Tetragonal MnPdPt3Ni3 from first principles

This crystal was modelled from MnCoPt3Ni3 (P4mm; itself made from Ni3Fe by substitution) by replacing Co by Pd.

Method
VASP relaxed the cell in PBEsol, with PBE PAW potentials (Mn_pv, Ni, Pd, Pt), a 500 eV cutoff, Gaussian smearing of 0.1 eV. That geometry also served for r2SCAN (VASP). A copy was also relaxed with the machine-learned potential SevenNet-l3i5.

Computing times, on virtual CPUs of a shared server
Method | k-points | One run
PBEsol (VASP) | 11×11×6 | 2.8 min on 8 CPUs
r2SCAN (VASP) | 11×11×6 | 5.9 min on 8 CPUs
SevenNet-l3i5 | n/a | under 1 s on 1 CPU
One run is the wall time to compute the 8-atom cell from scratch, at fixed geometry with those k-points, plus any analysis of its bands, orbitals and charges, which differs between methods.

The density of states is a broadened average over interpolated bands, and can be 20% or more from the value at the Fermi level itself. The formation energy's elemental references include antiferromagnetic fcc Mn. The spins were started parallel, and another order may lie lower.

Structure
The crystal is tetragonal, P4mm (No. 99), with a = 3.785 Å, c = 7.233 Å. Its sites are Mn 1a (0, 0, 0.984); Pd 1a (0, 0, 0.519); Ni 1b (1/2, 1/2, 0.983), 2c (0, 1/2, 0.764); Pt 2c (0, 1/2, 0.233), 1b (1/2, 1/2, 0.520).

Stability
At 0 K, SevenNet-l3i5 finds no imaginary vibration in a supercell of 32 atoms.

Properties
Formation energy (eV/atom): PBEsol gives −0.096, SevenNet-l3i5 gives −0.038
Spin moment per atom (μB): PBEsol gives 0.68, r2SCAN gives 0.88
Volume per atom (Å³): PBEsol gives 12.95, SevenNet-l3i5 gives 13.92
Bulk modulus (GPa): SevenNet-l3i5 gives 137
Density of states at E_F (states/eV per atom): PBEsol gives 1.32, r2SCAN gives 0.77

It has no band gap in PBEsol, and the states at the Fermi level are mainly Ni d and Pt d.